Relaxed structures: TiPtSSe3

In TiPtSSe3, every Ti atom was replaced by V, Zr or Hf. Each began in the structure of TiPtSSe3, and the atoms and the lattice relaxed within its symmetry.

VPtSSe3 (Pm), spin-polarized, relaxed in r2SCAN+D3(BJ) (our DFT code):
{"group": "Pm", "cell": {"a": 5.787, "b": 3.572, "c": 5.876, "beta": 90.25}, "sites": [["Pt", "1b", 0.0065, 0.5, 0.5297], ["S", "1a", 0.2592, 0, 0.6674], ["Se", "1a", 0.783, 0, 0.3358], ["Se", "1b", 0.2321, 0.5, 0.1644], ["Se", "1b", 0.718, 0.5, 0.8553], ["V", "1a", 0.0011, 0, 0.9474]]}

VPtSSe3 (Pm), spin-polarized, relaxed in rVV10 (our DFT code):
{"group": "Pm", "cell": {"a": 5.761, "b": 3.63, "c": 6.017, "beta": 90.4}, "sites": [["Pt", "1b", 0.0062, 0.5, 0.5298], ["S", "1a", 0.2637, 0, 0.6705], ["Se", "1a", 0.7774, 0, 0.3318], ["Se", "1b", 0.2368, 0.5, 0.1633], ["Se", "1b", 0.7135, 0.5, 0.8587], ["V", "1a", 0.0023, 0, 0.9458]]}

VPtSSe3 (Pm), spin-polarized, relaxed in HSE06+D3(BJ) (our DFT code):
{"group": "Pm", "cell": {"a": 5.52, "b": 3.543, "c": 5.77, "beta": 90.62}, "sites": [["Pt", "1b", 0.0066, 0.5, 0.5313], ["S", "1a", 0.2707, 0, 0.6682], ["Se", "1a", 0.7757, 0, 0.3335], ["Se", "1b", 0.2423, 0.5, 0.1649], ["Se", "1b", 0.7044, 0.5, 0.8567], ["V", "1a", 0.0004, 0, 0.9455]]}

ZrPtSSe3 (Pm), relaxed in HSE06+D3(BJ) (our DFT code):
{"group": "Pm", "cell": {"a": 5.712, "b": 3.66, "c": 5.994, "beta": 91.45}, "sites": [["Pt", "1b", 0.0081, 0.5, 0.5246], ["S", "1a", 0.2634, 0, 0.6469], ["Se", "1a", 0.7707, 0, 0.3549], ["Se", "1b", 0.2595, 0.5, 0.1863], ["Se", "1b", 0.6982, 0.5, 0.8318], ["Zr", "1a", 0.0001, 0, 0.9555]]}

HfPtSSe3 (Pm), relaxed in r2SCAN+D3(BJ) (our DFT code):
{"group": "Pm", "cell": {"a": 5.973, "b": 3.687, "c": 6.103, "beta": 90.64}, "sites": [["Hf", "1a", 0.0008, 0, 0.9597], ["Pt", "1b", 0.0075, 0.5, 0.5214], ["S", "1a", 0.25, 0, 0.6488], ["Se", "1a", 0.7799, 0, 0.3551], ["Se", "1b", 0.2461, 0.5, 0.1807], ["Se", "1b", 0.7158, 0.5, 0.8344]]}

HfPtSSe3 (Pm), relaxed in HSE06+D3(BJ) (our DFT code):
{"group": "Pm", "cell": {"a": 5.729, "b": 3.652, "c": 6.01, "beta": 91.17}, "sites": [["Hf", "1a", 0.0009, 0, 0.9598], ["Pt", "1b", 0.0076, 0.5, 0.5218], ["S", "1a", 0.2594, 0, 0.6482], ["Se", "1a", 0.7706, 0, 0.354], ["Se", "1b", 0.2584, 0.5, 0.1838], ["Se", "1b", 0.7031, 0.5, 0.8323]]}

HfPtSSe3 (Pm), relaxed in optB88-vdW (CP2K):
{"group": "Pm", "cell": {"a": 6.042, "b": 3.729, "c": 6.151, "beta": 90.66}, "sites": [["Hf", "1a", 0.0008, 0, 0.9577], ["Pt", "1b", 0.0079, 0.5, 0.5231], ["S", "1a", 0.2523, 0, 0.651], ["Se", "1a", 0.7777, 0, 0.353], ["Se", "1b", 0.2472, 0.5, 0.1772], ["Se", "1b", 0.7142, 0.5, 0.838]]}

ZrPtSSe3 (Pm), held on the lattice of TiPtSSe3, relaxed in r2SCAN+D3(BJ) (our DFT code):
{"group": "Pm", "cell": {"a": 5.884, "b": 3.583, "c": 5.956, "beta": 90.44}, "sites": [["Pt", "1b", 0.0085, 0.5, 0.526], ["S", "1a", 0.264, 0, 0.6456], ["Se", "1a", 0.7707, 0, 0.3561], ["Se", "1b", 0.258, 0.5, 0.1813], ["Se", "1b", 0.6994, 0.5, 0.8361], ["Zr", "1a", 0.9993, 0, 0.955]]}

ZrPtSSe3 (Pm), held on the lattice of TiPtSSe3, relaxed in rVV10 (our DFT code):
{"group": "Pm", "cell": {"a": 5.858, "b": 3.649, "c": 6.07, "beta": 90.42}, "sites": [["Pt", "1b", 0.0088, 0.5, 0.5271], ["S", "1a", 0.2697, 0, 0.6465], ["Se", "1a", 0.7671, 0, 0.3535], ["Se", "1b", 0.263, 0.5, 0.1781], ["Se", "1b", 0.6917, 0.5, 0.8429], ["Zr", "1a", 0.9997, 0, 0.9518]]}

ZrPtSSe3 (Pm), held on the lattice of TiPtSSe3, relaxed in HSE06+D3(BJ) (our DFT code):
{"group": "Pm", "cell": {"a": 5.618, "b": 3.541, "c": 5.863, "beta": 90.71}, "sites": [["Pt", "1b", 0.0086, 0.5, 0.5262], ["S", "1a", 0.2736, 0, 0.6458], ["Se", "1a", 0.7612, 0, 0.3543], ["Se", "1b", 0.2709, 0.5, 0.1825], ["Se", "1b", 0.6865, 0.5, 0.836], ["Zr", "1a", 0.9992, 0, 0.9553]]}
